Relaxed structures: Sc2Si2O7

In Sc2Si2O7, a fraction x of the Sc atoms was replaced by Ga. Every composition used one cell of 11 atoms with 2 of these sites, and the atoms and the lattice relaxed.

Sc2Si2O7 (C2/m), relaxed in r2SCAN (VASP):
{"group": "C2/m", "cell": {"a": 6.524, "b": 8.52, "c": 4.694, "beta": 102.73}, "sites": [["O", "2c", 0, 0, 0.5], ["O", "4i", 0.1064, 0.5, 0.2798], ["O", "8j", 0.236, 0.1573, 0.2135], ["Sc", "4g", 0, 0.3097, 0], ["Si", "4i", 0.2238, 0, 0.4082]]}

ScGaSi2O7 (C2), relaxed in r2SCAN (VASP):
{"group": "C2", "cell": {"a": 6.375, "b": 8.286, "c": 4.637, "beta": 102.29}, "sites": [["Ga", "2a", 0, 0.3169, 0], ["O", "2b", 0, 0.957, 0.5], ["O", "4c", 0.1052, 0.5065, 0.2747], ["O", "4c", 0.2144, 0.165, 0.2193], ["O", "4c", 0.2437, 0.343, 0.7958], ["Sc", "2a", 0, 0.6997, 0], ["Si", "4c", 0.2249, 0.9987, 0.409]]}

ScGaSi2O7 (C2), relaxed in HSE06 (VASP):
{"group": "C2", "cell": {"a": 6.35, "b": 8.303, "c": 4.644, "beta": 102.34}, "sites": [["Ga", "2a", 0, 0.3163, 0], ["O", "2b", 0, 0.9604, 0.5], ["O", "4c", 0.1041, 0.5059, 0.2761], ["O", "4c", 0.2152, 0.1646, 0.218], ["O", "4c", 0.2458, 0.3433, 0.7974], ["Sc", "2a", 0, 0.6979, 0], ["Si", "4c", 0.2255, 0.9988, 0.4076]]}

Ga2Si2O7 (C2/m), unstable to distortion according to a learned potential, relaxed in r2SCAN (VASP):
{"group": "C2/m", "cell": {"a": 6.263, "b": 8.101, "c": 4.669, "beta": 104.74}, "sites": [["Ga", "4g", 0, 0.3111, 0], ["O", "2c", 0, 0, 0.5], ["O", "4i", 0.0925, 0.5, 0.2719], ["O", "8j", 0.2316, 0.1665, 0.2093], ["Si", "4i", 0.2259, 0, 0.4044]]}
